Relaxed structures: MnIrCoAl

The Al and Mn atoms of MnIrCoAl were arranged in different patterns on the sites that they share. All patterns used one cell of 16 atoms with 8 of these sites, and the atoms and the lattice relaxed.

MnIrCoAl (F-43m), spin-polarized, relaxed in r2SCAN:
{"group": "F-43m", "cell": {"a": 5.878}, "sites": [["Al", "4b", 0, 0, 0.5], ["Co", "4c", 0.25, 0.25, 0.25], ["Ir", "4d", 0.25, 0.25, 0.75], ["Mn", "4a", 0, 0, 0]]}

MnIrCoAl (P42/mmc), spin-polarized, relaxed in r2SCAN:
{"group": "P4_2/mmc", "cell": {"a": 4.155, "c": 5.865}, "sites": [["Al", "2e", 0, 0, 0.25], ["Co", "2c", 0, 0.5, 0], ["Ir", "2d", 0, 0.5, 0.5], ["Mn", "2f", 0.5, 0.5, 0.25]]}

MnIrCoAl (P42/mmc), spin-polarized, relaxed in PBEsol:
{"group": "P4_2/mmc", "cell": {"a": 4.119, "c": 5.846}, "sites": [["Al", "2e", 0, 0, 0.25], ["Co", "2c", 0, 0.5, 0], ["Ir", "2d", 0, 0.5, 0.5], ["Mn", "2f", 0.5, 0.5, 0.25]]}

MnIrCoAl (P4222), spin-polarized, relaxed in PBEsol:
{"group": "P4_222", "cell": {"a": 5.834, "c": 5.845}, "sites": [["Al", "2b", 0.5, 0.5, 0], ["Al", "2c", 0, 0.5, 0], ["Co", "4o", 0.2475, 0.2475, 0.75], ["Ir", "4n", 0.2499, 0.2499, 0.25], ["Mn", "2a", 0, 0, 0], ["Mn", "2d", 0, 0.5, 0.5]]}

MnIrCoAl (P4/nmm), spin-polarized, relaxed in r2SCAN:
{"group": "P4/nmm", "origin": 2, "cell": {"a": 4.179, "c": 5.911}, "sites": [["Al", "2b", 0.25, 0.75, 0.5], ["Co", "2c", 0.25, 0.25, 0.252], ["Ir", "2c", 0.25, 0.25, 0.7454], ["Mn", "2a", 0.25, 0.75, 0]]}
